Relaxed structures: Hf2ZrNbS8

In Hf2ZrNbS8 at 8 GPa, every Nb atom was replaced by V or Ta. Each began in the structure of Hf2ZrNbS8, and the atoms and the lattice relaxed at 8 GPa within its symmetry.

Hf2ZrNbS8 (P3m1), at 8 GPa, relaxed in optPBE-vdW (VASP):
{"group": "P3m1", "cell": {"a": 3.493, "c": 21.903}, "sites": [["Hf", "1a", 0, 0, 0.2485], ["Hf", "1a", 0, 0, 0.4998], ["Nb", "1a", 0, 0, 0.0002], ["S", "1b", "1/3", "2/3", 0.0673], ["S", "1b", "1/3", "2/3", 0.3165], ["S", "1b", "1/3", "2/3", 0.5679], ["S", "1b", "1/3", "2/3", 0.8211], ["S", "1c", "2/3", "1/3", 0.1802], ["S", "1c", "2/3", "1/3", 0.4316], ["S", "1c", "2/3", "1/3", 0.6823], ["S", "1c", "2/3", "1/3", 0.9331], ["Zr", "1a", 0, 0, 0.7516]]}

Hf2ZrTaS8 (P3m1), at 8 GPa, relaxed in r2SCAN+D3(BJ) (VASP):
{"group": "P3m1", "cell": {"a": 3.47, "c": 21.662}, "sites": [["Hf", "1a", 0, 0, 0.2486], ["Hf", "1a", 0, 0, 0.4997], ["S", "1b", "1/3", "2/3", 0.0669], ["S", "1b", "1/3", "2/3", 0.3163], ["S", "1b", "1/3", "2/3", 0.5676], ["S", "1b", "1/3", "2/3", 0.8212], ["S", "1c", "2/3", "1/3", 0.1804], ["S", "1c", "2/3", "1/3", 0.4317], ["S", "1c", "2/3", "1/3", 0.6821], ["S", "1c", "2/3", "1/3", 0.9337], ["Ta", "1a", 0, 0, 0.0003], ["Zr", "1a", 0, 0, 0.7515]]}

Hf2ZrTaS8 (P3m1), at 8 GPa, relaxed in rev-vdW-DF2 (VASP):
{"group": "P3m1", "cell": {"a": 3.451, "c": 21.635}, "sites": [["Hf", "1a", 0, 0, 0.2486], ["Hf", "1a", 0, 0, 0.4998], ["S", "1b", "1/3", "2/3", 0.0682], ["S", "1b", "1/3", "2/3", 0.3177], ["S", "1b", "1/3", "2/3", 0.569], ["S", "1b", "1/3", "2/3", 0.8224], ["S", "1c", "2/3", "1/3", 0.179], ["S", "1c", "2/3", "1/3", 0.4304], ["S", "1c", "2/3", "1/3", 0.681], ["S", "1c", "2/3", "1/3", 0.9322], ["Ta", "1a", 0, 0, 0.0002], ["Zr", "1a", 0, 0, 0.7514]]}

Hf2ZrTaS8 (P3m1), at 8 GPa, relaxed in optPBE-vdW (VASP):
{"group": "P3m1", "cell": {"a": 3.492, "c": 21.924}, "sites": [["Hf", "1a", 0, 0, 0.2487], ["Hf", "1a", 0, 0, 0.4998], ["S", "1b", "1/3", "2/3", 0.067], ["S", "1b", "1/3", "2/3", 0.3166], ["S", "1b", "1/3", "2/3", 0.5679], ["S", "1b", "1/3", "2/3", 0.821], ["S", "1c", "2/3", "1/3", 0.1803], ["S", "1c", "2/3", "1/3", 0.4316], ["S", "1c", "2/3", "1/3", 0.6822], ["S", "1c", "2/3", "1/3", 0.9334], ["Ta", "1a", 0, 0, 0.0002], ["Zr", "1a", 0, 0, 0.7514]]}
